Relaxed structures: Mg2Ir5NiB2

In Mg2Ir5NiB2, a fraction x of the Ni atoms was replaced by Co. Every composition used one cell of 20 atoms with 2 of these sites, and the atoms and the lattice relaxed.

Mg2Ir5NiB2 (P4/mbm), relaxed in PBEsol:
{"group": "P4/mbm", "cell": {"a": 9.289, "c": 2.894}, "sites": [["B", "4g", 0.1272, 0.6272, 0], ["Ir", "2c", 0, 0.5, 0.5], ["Ir", "8j", 0.0707, 0.7877, 0.5], ["Mg", "4g", 0.1764, 0.3236, 0], ["Ni", "2a", 0, 0, 0]]}

Mg2Ir5CoB2 (P4/mbm), spin-polarized, relaxed in PBEsol:
{"group": "P4/mbm", "cell": {"a": 9.34, "c": 2.88}, "sites": [["B", "4g", 0.1266, 0.6266, 0], ["Co", "2a", 0, 0, 0], ["Ir", "2c", 0, 0.5, 0.5], ["Ir", "8j", 0.0702, 0.7864, 0.5], ["Mg", "4g", 0.1768, 0.3232, 0]]}
